Monoclinic GaBAsN from first principles

This crystal was modelled from GaBN2 (P3m1; itself made from GaN by substitution) by replacing 50% of the N by As in an ordered pattern.

VASP relaxed the cell in PBEsol, with PBE PAW potentials (B, N, Ga_d, As), a 520 eV cutoff, Gaussian smearing of 0.02 eV. That geometry also served for the hybrid PBE0 (VASP). A copy was also relaxed with the machine-learned potential MACE-MPA-0.

Computing times, on virtual CPUs of a shared AMD EPYC server
Method | k-points | One run
PBEsol (VASP) | 5×6×6 | 4.3 min on 1 CPU
mBJ (VASP) | 5×6×6 | 4 min on 2 CPUs
PBE0 (VASP) | 3×3×3 | 7.3 min on 6 CPUs
MACE-MPA-0 | n/a | under 1 s on 1 CPU
One run is the wall time to compute the 12-atom cell from scratch, at fixed geometry with those k-points, plus any analysis of its bands, orbitals and charges, which differs between methods.

{"space_group": "Cm (No. 8)", "abc_angstrom": [5.687, 9.714, 5.428], "angles": [90, 91.11, 90], "sites": [["B", "2a", 0.0793, 0, 0.9763], ["B", "4b", 0.4784, 0.1366, 0.0457], ["As", "4b", 0.3389, 0.3292, 0.8953], ["N", "2a", 0.3556, 0, 0.9287], ["As", "2a", 0.0055, 0, 0.3481], ["N", "4b", 0.4813, 0.1539, 0.3296], ["Ga", "4b", 0.2924, 0.3036, 0.4577], ["Ga", "2a", 0.3775, 0, 0.5402]]}

Property | PBEsol | PBE0 | MACE-MPA-0
Band gap (eV) | 0.96 | 2.46 | n/a
Formation energy (eV/atom) | −0.208 | n/a | −0.100
Volume per atom (Å³) | 12.49 | n/a | 13.39
Mean static permittivity | 14.1 | n/a | n/a
Bulk modulus (GPa) | 144 | n/a | 93

In PBEsol the gap is indirect; the valence edge is mainly As p, B p and N p.

At 0 K, PBEsol finds no imaginary vibration at the zone centre. Its PBEsol energy of mixing from GaBN2 and GaBAs2 in the P3m1 structure is +62 meV/atom.